Relaxed structures: NaRhS2

Films of NaRhS2 with (11-20) faces were cut to different thicknesses. Each has the bulk's composition, and bare surfaces. Indices refer to the conventional cell of the ordered crystal (P-3m1). The in-plane lattice was held at the bulk's, and all atoms relaxed.

The (11-20) surface of NaRhS2 (P-3m1), 3.6 Å film, relaxed in r2SCAN:
8
Lattice="6.3355 0 0 0 6.2362 0 0 0 14.795" pbc="T T F"
S 4.347 1.559 6.222
S 1.989 4.677 6.222
Na 0 0 7.398
Rh 3.168 0 7.397
Na 0 3.118 7.397
Rh 3.168 3.118 7.398
S 1.989 1.559 8.572
S 4.347 4.677 8.572

The (11-20) surface of NaRhS2 (P-3m1), 3.6 Å film, relaxed in PBEsol:
8
Lattice="6.2869 0 0 0 6.2175 0 0 0 14.795" pbc="T T F"
S 4.286 1.554 6.203
S 2.001 4.664 6.203
Na 0 0 7.4
Rh 3.143 0 7.398
Na 0 3.109 7.395
Rh 3.143 3.109 7.397
S 2.001 1.555 8.592
S 4.286 4.663 8.592

The (11-20) surface of NaRhS2 (P-3m1), 5.4 Å film, relaxed in r2SCAN:
12
Lattice="6.3355 0 0 0 6.2362 0 0 0 16.5899" pbc="T T F"
Na 0 3.118 6.359
S 4.346 1.16 6.544
S 1.99 5.077 6.544
Rh 3.168 3.118 6.785
Na 0 0 8.295
Rh 3.168 0 8.295
S 1.906 1.982 8.295
S 4.43 4.254 8.295
Rh 3.168 3.118 9.805
S 4.346 1.16 10.046
S 1.99 5.077 10.046
Na 0 3.118 10.231

The (11-20) surface of NaRhS2 (P-3m1), 5.4 Å film, relaxed in PBEsol:
12
Lattice="6.2869 0 0 0 6.2175 0 0 0 16.5899" pbc="T T F"
Na 0 3.109 6.349
S 4.28 1.146 6.549
S 2.007 5.071 6.549
Rh 3.143 3.109 6.797
Na 0 0 8.295
Rh 3.143 0 8.295
S 1.897 1.972 8.295
S 4.39 4.245 8.295
Rh 3.143 3.109 9.793
S 4.28 1.146 10.041
S 2.007 5.071 10.041
Na 0 3.109 10.241

The (11-20) surface of NaRhS2 (P-3m1), 7.2 Å film, relaxed in r2SCAN:
16
Lattice="6.3355 0 0 0 6.2362 0 0 0 18.3849" pbc="T T F"
S 4.385 1.156 6.538
Na 0 3.118 6.457
S 1.951 5.08 6.538
Rh 3.168 3.118 6.711
Na 0 0 8.086
Rh 3.168 0 8.284
S 1.991 2.045 8.308
S 4.345 4.191 8.308
S 4.345 1.073 10.077
Rh 3.168 3.118 10.101
S 1.991 5.163 10.077
Na 0 3.118 10.299
Rh 3.168 0 11.674
S 1.951 1.962 11.847
S 4.385 4.274 11.847
Na 0 0 11.928

The (11-20) surface of NaRhS2 (P-3m1), 7.2 Å film, relaxed in PBEsol:
16
Lattice="6.2869 0 0 0 6.2175 0 0 0 18.3849" pbc="T T F"
S 4.314 1.149 6.545
Na 0 3.109 6.453
S 1.973 5.068 6.545
Rh 3.143 3.109 6.717
Na 0 0 8.076
Rh 3.143 0 8.295
S 1.995 2.034 8.317
S 4.291 4.184 8.317
S 4.291 1.075 10.068
Rh 3.143 3.109 10.09
S 1.995 5.142 10.068
Na 0 3.109 10.309
Rh 3.143 0 11.667
S 1.973 1.96 11.84
S 4.314 4.258 11.84
Na 0 0 11.932

The (11-20) surface of NaRhS2 (P-3m1), 9.0 Å film, relaxed in r2SCAN:
20
Lattice="6.3355 0 0 0 6.2362 0 0 0 20.1799" pbc="T T F"
Na 0 3.118 6.391
S 4.388 1.151 6.52
S 1.947 5.086 6.52
Rh 3.168 3.118 6.698
Na 0 0 8.097
Rh 3.168 0 8.288
S 2.019 2.041 8.303
S 4.317 4.195 8.303
S 4.41 1.041 10.09
Na 0 3.118 10.09
Rh 3.168 3.118 10.09
S 1.925 5.195 10.09
Rh 3.168 0 11.891
S 2.019 2.041 11.877
S 4.317 4.195 11.877
Na 0 0 12.082
Rh 3.168 3.118 13.482
S 4.388 1.151 13.66
S 1.947 5.086 13.66
Na 0 3.118 13.789

The (11-20) surface of NaRhS2 (P-3m1), 9.0 Å film, relaxed in PBEsol:
20
Lattice="6.2869 0 0 0 6.2175 0 0 0 20.1799" pbc="T T F"
Na 0 3.109 6.39
S 4.314 1.141 6.53
S 1.973 5.077 6.53
Rh 3.143 3.109 6.705
Na 0 0 8.095
Rh 3.143 0 8.3
S 2.025 2.031 8.314
S 4.262 4.186 8.314
S 4.35 1.039 10.09
Na 0 3.109 10.09
Rh 3.143 3.109 10.09
S 1.937 5.178 10.09
Rh 3.143 0 11.88
S 2.025 2.031 11.866
S 4.262 4.186 11.866
Na 0 0 12.085
Rh 3.143 3.109 13.474
S 4.314 1.141 13.65
S 1.973 5.077 13.65
Na 0 3.109 13.79
